Relaxed structures: In7P2Sb5

One point defect at a time was put into In7P2Sb5: P vacancy (site 2 of 2); Sb vacancy (site 1 of 5); In-on-Sb antisite (site 4 of 5). The perfect cell has 42 atoms. Its lattice was held, and the atoms relaxed.

In7P2Sb5 (Cm), relaxed in r2SCAN:
{"group": "Cm", "cell": {"a": 7.807, "b": 4.507, "c": 25.919, "beta": 95.76}, "sites": [["In", "2a", 0.0746, 0.5, 0.7238], ["In", "2a", 0.1417, 0, 0.425], ["In", "2a", 0.2087, 0.5, 0.1264], ["In", "2a", 0.2911, 0, 0.8735], ["In", "2a", 0.3581, 0.5, 0.5744], ["In", "2a", 0.4252, 0, 0.2756], ["In", "2a", 0.4999, 0.5, 0.9999], ["P", "2a", 0.1757, 0.5, 0.0272], ["P", "2a", 0.4668, 0.5, 0.9004], ["Sb", "2a", 0.038, 0.5, 0.6141], ["Sb", "2a", 0.1052, 0, 0.3155], ["Sb", "2a", 0.2544, 0, 0.7631], ["Sb", "2a", 0.3217, 0.5, 0.4648], ["Sb", "2a", 0.3888, 0, 0.1664]]}

In7P2Sb5 (Cm), relaxed in PBEsol:
{"group": "Cm", "cell": {"a": 7.761, "b": 4.481, "c": 25.785, "beta": 95.76}, "sites": [["In", "2a", 0.0001, 0, 0], ["In", "2a", 0.075, 0.5, 0.7251], ["In", "2a", 0.1418, 0, 0.4254], ["In", "2a", 0.2084, 0.5, 0.1253], ["In", "2a", 0.2917, 0, 0.8747], ["In", "2a", 0.3584, 0.5, 0.5753], ["In", "2a", 0.4251, 0, 0.2756], ["P", "2a", 0.0333, 0, 0.1], ["P", "2a", 0.3246, 0, 0.9736], ["Sb", "2a", 0.1114, 0.5, 0.8341], ["Sb", "2a", 0.1783, 0, 0.5349], ["Sb", "2a", 0.2452, 0.5, 0.236], ["Sb", "2a", 0.3948, 0.5, 0.6846], ["Sb", "2a", 0.4618, 0, 0.3853]]}

In7P2Sb5 (Cm), relaxed in r2SCAN+D3(BJ):
{"group": "Cm", "cell": {"a": 7.765, "b": 4.483, "c": 25.79, "beta": 95.76}, "sites": [["In", "2a", 0.0747, 0.5, 0.7239], ["In", "2a", 0.1416, 0, 0.4249], ["In", "2a", 0.2087, 0.5, 0.1262], ["In", "2a", 0.2912, 0, 0.8737], ["In", "2a", 0.3581, 0.5, 0.5744], ["In", "2a", 0.4252, 0, 0.2755], ["In", "2a", 0.4999, 0.5, 0.9999], ["P", "2a", 0.1756, 0.5, 0.027], ["P", "2a", 0.4668, 0.5, 0.9002], ["Sb", "2a", 0.0381, 0.5, 0.6142], ["Sb", "2a", 0.1052, 0, 0.3155], ["Sb", "2a", 0.2545, 0, 0.7633], ["Sb", "2a", 0.3217, 0.5, 0.4649], ["Sb", "2a", 0.3887, 0, 0.1663]]}

A neutral P vacancy (site 2 of 2) in In7P2Sb5 (Cm), 42-atom cell, relaxed in r2SCAN:
41
Lattice="6.7607 -3.9033 0 6.7607 3.9033 0 -2.2536 1.3011 25.788" pbc="T T T"
In 6.749 -3.777 0.156
In 4.392 -0.054 0.156
In 9.055 -0.024 0.195
P 4.498 -2.598 0.819
P 2.245 1.306 0.819
In 6.791 1.284 2.26
In 4.521 -2.607 3.385
In 2.265 1.292 3.385
Sb 6.772 -1.076 4.131
Sb 4.722 2.478 4.123
Sb 8.825 2.479 4.131
In 6.759 -1.225 6.968
In 4.571 2.566 6.961
In 8.948 2.565 6.968
Sb 4.46 -0.024 8.051
Sb 9.06 -0.026 8.051
Sb -0.002 0.053 8.051
In 0 0.017 10.897
In 4.492 -0.008 10.897
In 9.028 -0.008 10.895
Sb 6.76 1.301 11.931
Sb 2.254 1.302 11.978
Sb 11.267 1.3 11.978
In 2.257 1.302 14.83
In 6.759 1.302 14.793
In 11.269 1.297 14.83
Sb 6.762 -1.294 15.865
Sb 4.515 2.598 15.879
Sb 9.009 2.598 15.865
In 6.764 -1.297 18.722
In 4.511 2.6 18.746
In 9.013 2.597 18.722
Sb 0.009 0.005 19.772
Sb 4.507 -0.011 19.772
Sb 9.011 0.002 19.777
In 0.008 -0.002 22.653
In 4.513 -0.006 22.653
In 9.001 0.007 22.659
P 2.283 1.317 23.362
P 6.733 1.317 23.382
P 11.268 1.268 23.362

A neutral P vacancy (site 2 of 2) in In7P2Sb5 (Cm), 42-atom cell, relaxed in PBEsol:
41
Lattice="6.7209 -3.8803 0 6.7209 3.8803 0 -2.2403 1.2934 25.6549" pbc="T T T"
In 6.717 -3.805 0.198
In 4.413 -0.034 0.198
In 9.021 -0.034 0.2
P 4.477 -2.585 0.825
P 2.237 1.295 0.825
In 6.721 1.293 2.1
In 4.48 -2.586 3.379
In 2.239 1.294 3.379
Sb 6.72 -1.009 4.081
Sb 4.724 2.446 4.084
Sb 8.714 2.445 4.081
In 6.72 -1.204 6.907
In 4.557 2.543 6.909
In 8.883 2.543 6.907
Sb 4.423 -0.033 7.997
Sb 9.016 -0.032 7.996
Sb 0 0.066 7.997
In 0.002 0.022 10.828
In 4.463 -0.012 10.828
In 8.979 -0.01 10.825
Sb 2.243 1.295 11.918
Sb 6.721 1.293 11.857
Sb 11.202 1.291 11.918
In 6.717 1.295 14.704
In 2.246 1.295 14.753
In 11.203 1.288 14.753
Sb 6.722 -1.284 15.791
Sb 4.491 2.581 15.811
Sb 8.954 2.581 15.791
In 6.722 -1.288 18.633
In 8.957 2.583 18.633
In 4.486 2.584 18.663
Sb 0.01 0.008 19.692
Sb 4.478 -0.013 19.692
Sb 8.957 0.002 19.692
In 0.011 0.004 22.567
In 4.482 -0.012 22.567
In 8.954 0.004 22.566
P 2.27 1.309 23.267
P 6.696 1.308 23.267
P 11.203 1.26 23.267

A neutral P vacancy (site 2 of 2) in In7P2Sb5 (Cm), 42-atom cell, relaxed in r2SCAN+D3(BJ):
41
Lattice="6.725 -3.8827 0 6.725 3.8827 0 -2.2417 1.2942 25.66" pbc="T T T"
In 6.722 -3.816 0.191
In 4.424 -0.03 0.191
In 9.016 -0.028 0.194
P 4.481 -2.587 0.812
P 2.239 1.296 0.812
In 6.727 1.293 2.162
In 4.484 -2.588 3.366
In 2.242 1.294 3.366
Sb 6.725 -1.039 4.091
Sb 4.704 2.461 4.093
Sb 8.746 2.461 4.091
In 6.724 -1.212 6.916
In 4.552 2.549 6.917
In 8.895 2.549 6.916
Sb 4.432 -0.029 8.002
Sb 9.016 -0.028 8.002
Sb 0 0.059 8.002
In 0.001 0.02 10.833
In 4.467 -0.011 10.833
In 8.982 -0.009 10.831
Sb 2.243 1.295 11.918
Sb 6.724 1.295 11.864
Sb 11.208 1.292 11.918
In 6.721 1.296 14.71
In 2.247 1.296 14.754
In 11.21 1.289 14.754
Sb 6.726 -1.286 15.791
Sb 4.492 2.583 15.811
Sb 8.96 2.583 15.791
In 6.727 -1.29 18.634
In 8.964 2.585 18.634
In 4.488 2.586 18.664
Sb 0.011 0.008 19.692
Sb 4.482 -0.013 19.692
Sb 8.962 0.003 19.693
In 0.012 0.005 22.565
In 4.485 -0.012 22.565
In 8.958 0.005 22.565
P 2.274 1.311 23.266
P 6.697 1.311 23.267
P 11.21 1.258 23.266

A neutral Sb vacancy (site 1 of 5) in In7P2Sb5 (Cm), 42-atom cell, relaxed in r2SCAN:
41
Lattice="6.7607 -3.9033 0 6.7607 3.9033 0 -2.2536 1.3011 25.788" pbc="T T T"
P 4.507 -2.602 0.646
P 2.254 1.303 0.647
P 6.76 1.3 0.647
In 4.511 -2.604 3.218
In 2.254 1.306 3.218
In 6.757 1.298 3.218
Sb 2.253 -1.301 4.255
Sb 6.761 -1.303 4.268
Sb 4.509 2.603 4.268
In 2.248 -1.298 7.092
In 6.761 -1.307 7.103
In 4.513 2.605 7.103
Sb 4.506 -0.001 8.141
Sb 9.015 0.002 8.141
Sb 0.002 -0.001 8.166
In 0.002 -0.001 11.017
In 4.507 -0.001 10.98
In 9.015 0.001 10.98
Sb 4.497 -2.596 12.047
Sb 2.266 1.309 12.046
Sb 6.761 1.286 12.046
In 4.523 -2.611 14.903
In 2.239 1.292 14.903
In 6.761 1.318 14.903
Sb 2.246 -1.297 15.973
Sb 6.761 -1.311 15.974
Sb 4.516 2.607 15.974
In 6.762 -1.858 18.864
In 1.767 -1.02 18.864
In 4.99 2.879 18.864
Sb 4.506 -0.002 19.476
Sb 9.015 0.002 19.476
In 4.506 0 22.297
In 9.013 0.001 22.297
In -0.001 0 22.735
P 4.505 -2.601 23.114
P 2.254 1.302 23.113
P 6.76 1.3 23.113
In 4.501 -2.599 25.705
In 2.258 1.304 25.704
In 6.76 1.296 25.704

A neutral Sb vacancy (site 1 of 5) in In7P2Sb5 (Cm), 42-atom cell, relaxed in PBEsol:
41
Lattice="6.7209 -3.8803 0 6.7209 3.8803 0 -2.2403 1.2934 25.6549" pbc="T T T"
P 4.482 -2.588 0.598
P 2.24 1.297 0.599
P 6.718 1.292 0.599
In 4.486 -2.59 3.149
In 2.241 1.3 3.15
In 6.716 1.29 3.15
Sb 2.24 -1.294 4.216
Sb 6.721 -1.295 4.232
Sb 4.482 2.588 4.232
In 2.234 -1.29 7.038
In 6.721 -1.301 7.052
In 4.487 2.59 7.052
Sb 0.003 -0.002 8.13
Sb 4.479 -0.002 8.102
Sb 8.962 0.003 8.102
In 4.48 -0.001 10.935
In 8.962 0.001 10.935
In 0.003 -0.001 10.974
Sb 4.47 -2.581 12.005
Sb 2.254 1.302 12.006
Sb 6.72 1.277 12.006
In 4.504 -2.6 14.849
In 2.219 1.281 14.851
In 6.721 1.318 14.851
Sb 2.24 -1.293 15.951
Sb 6.721 -1.297 15.954
Sb 4.484 2.588 15.954
In 6.716 -1.893 18.84
In 1.733 -1.001 18.838
In 4.997 2.891 18.84
Sb 4.484 0.005 19.361
Sb 8.958 -0.005 19.361
In 4.479 0.002 22.179
In 8.959 0.001 22.179
In -0.002 0.001 22.585
P 4.476 -2.584 22.966
P 2.241 1.295 22.965
P 6.719 1.292 22.965
In 4.48 -2.586 25.553
In 2.239 1.294 25.552
In 6.72 1.295 25.552

A neutral Sb vacancy (site 1 of 5) in In7P2Sb5 (Cm), 42-atom cell, relaxed in r2SCAN+D3(BJ):
41
Lattice="6.725 -3.8827 0 6.725 3.8827 0 -2.2417 1.2942 25.66" pbc="T T T"
P 4.487 -2.59 0.629
P 2.242 1.297 0.629
P 6.723 1.293 0.629
In 4.49 -2.592 3.191
In 2.242 1.298 3.192
In 6.722 1.291 3.192
Sb 2.243 -1.295 4.23
Sb 6.726 -1.296 4.244
Sb 4.485 2.588 4.244
In 2.239 -1.293 7.054
In 6.727 -1.303 7.066
In 4.492 2.591 7.066
Sb 0.006 -0.003 8.132
Sb 4.484 -0.002 8.105
Sb 8.969 0 8.105
In 4.487 0 10.931
In 8.968 -0.003 10.931
In 0.009 -0.005 10.971
Sb 4.476 -2.584 11.989
Sb 2.259 1.3 12.005
Sb 6.729 1.276 12.005
In 4.499 -2.598 14.826
In 2.231 1.281 14.85
In 6.731 1.311 14.85
Sb 2.242 -1.295 15.923
Sb 6.723 -1.31 15.914
Sb 4.496 2.598 15.914
In 6.669 -1.88 18.788
In 1.768 -1.021 18.805
In 4.963 2.93 18.788
Sb 4.49 0.045 19.373
Sb 8.931 -0.028 19.373
In 4.486 0.004 22.181
In 8.964 -0.004 22.181
In 0.002 -0.001 22.565
P 4.482 -2.588 22.976
P 2.243 1.293 22.986
P 6.727 1.293 22.986
In 4.482 -2.588 25.561
In 2.243 1.294 25.567
In 6.726 1.293 25.567

A neutral In-on-Sb antisite (site 4 of 5) in In7P2Sb5 (Cm), 42-atom cell, spin-polarized, relaxed in r2SCAN:
42
Lattice="6.7607 -3.9033 0 6.7607 3.9033 0 -2.2536 1.3011 25.788" pbc="T T T"
P 4.508 -2.603 0.666
P 2.25 1.3 0.663
P 6.76 1.305 0.663
In 4.534 -2.618 3.219
In 2.226 1.289 3.214
In 6.757 1.331 3.214
Sb 2.272 -1.312 4.242
Sb 6.759 -1.273 4.25
Sb 4.482 2.589 4.25
In 2.2 -1.27 7.043
In 6.767 -1.374 7.054
In 4.573 2.634 7.054
Sb 4.504 -0.002 8.131
Sb 9.015 0.004 8.131
In 0.003 -0.002 8.292
In 0 0 11.017
In 4.506 0 10.985
In 9.013 0.001 10.985
Sb 4.501 -2.599 12.037
Sb 2.258 1.305 12.037
Sb 6.76 1.295 12.037
In 4.485 -2.59 14.846
In 2.276 1.314 14.845
In 6.761 1.275 14.845
Sb 2.236 -1.291 15.866
Sb 6.761 -1.321 15.867
Sb 4.525 2.612 15.867
In 2.249 -1.298 18.681
In 6.762 -1.306 18.681
In 4.512 2.604 18.681
Sb 0 0 19.698
Sb 4.507 -0.001 19.684
Sb 9.015 0 19.684
In 0.001 -0.001 22.53
In 4.507 0.001 22.52
In 9.013 -0.001 22.52
P 4.507 -2.602 23.197
P 2.255 1.301 23.205
P 6.761 1.3 23.205
In 4.505 -2.601 25.753
In 2.253 1.302 25.764
In 6.76 1.301 25.764

A neutral In-on-Sb antisite (site 4 of 5) in In7P2Sb5 (Cm), 42-atom cell, spin-polarized, relaxed in PBEsol:
42
Lattice="6.7209 -3.8803 0 6.7209 3.8803 0 -2.2403 1.2934 25.6549" pbc="T T T"
P 4.483 -2.588 0.64
P 2.238 1.291 0.642
P 6.722 1.297 0.642
In 4.513 -2.606 3.175
In 2.208 1.273 3.176
In 6.722 1.332 3.176
Sb 2.268 -1.309 4.218
Sb 6.721 -1.263 4.214
Sb 4.454 2.572 4.214
In 6.716 -1.38 6.998
In 2.168 -1.252 7.003
In 4.553 2.634 6.998
Sb 4.482 0.004 8.07
Sb 8.958 -0.003 8.07
In 0.003 -0.002 8.257
In 4.48 0.001 10.903
In 8.96 0 10.903
In -0.001 0.001 10.967
Sb 4.47 -2.581 11.972
Sb 2.25 1.299 11.973
Sb 6.721 1.283 11.973
In 4.454 -2.571 14.766
In 2.265 1.309 14.766
In 6.72 1.264 14.766
Sb 2.219 -1.281 15.797
Sb 6.721 -1.317 15.796
Sb 4.501 2.599 15.796
In 2.235 -1.29 18.599
In 6.721 -1.298 18.599
In 4.485 2.589 18.599
Sb -0.001 0 19.622
Sb 4.481 -0.001 19.606
Sb 8.962 0 19.606
In 4.481 0.001 22.44
In 8.96 -0.001 22.44
In 0.002 -0.001 22.452
P 4.481 -2.587 23.072
P 2.242 1.293 23.081
P 6.722 1.292 23.081
In 4.48 -2.587 25.633
In 2.241 1.294 25.645
In 6.721 1.292 25.645

A neutral In-on-Sb antisite (site 4 of 5) in In7P2Sb5 (Cm), 42-atom cell, spin-polarized, relaxed in r2SCAN+D3(BJ):
42
Lattice="6.725 -3.8827 0 6.725 3.8827 0 -2.2417 1.2942 25.66" pbc="T T T"
P 4.484 -2.589 0.655
P 2.238 1.293 0.651
P 6.724 1.298 0.651
In 4.51 -2.604 3.198
In 2.214 1.283 3.193
In 6.721 1.324 3.193
Sb 2.26 -1.305 4.22
Sb 6.724 -1.266 4.228
Sb 4.458 2.575 4.228
In 6.733 -1.373 7.018
In 2.181 -1.259 7.006
In 4.556 2.621 7.018
Sb 4.48 -0.005 8.084
Sb 8.969 0.005 8.084
In 0.002 -0.001 8.253
In 4.482 0 10.921
In 8.966 0.001 10.921
In 0.001 -0.001 10.963
Sb 4.477 -2.585 11.977
Sb 2.248 1.299 11.977
Sb 6.724 1.286 11.977
In 4.461 -2.576 14.771
In 2.265 1.308 14.77
In 6.725 1.268 14.77
Sb 2.224 -1.284 15.791
Sb 6.725 -1.315 15.793
Sb 4.501 2.599 15.793
In 2.237 -1.292 18.592
In 6.725 -1.299 18.593
In 4.488 2.591 18.593
Sb 0 0 19.609
Sb 4.484 0 19.595
Sb 8.967 0 19.595
In 0.001 -0.001 22.43
In 4.483 0.002 22.419
In 8.965 -0.001 22.419
P 4.482 -2.588 23.078
P 2.242 1.294 23.087
P 6.725 1.293 23.087
In 4.481 -2.587 25.627
In 2.241 1.295 25.638
In 6.724 1.294 25.638
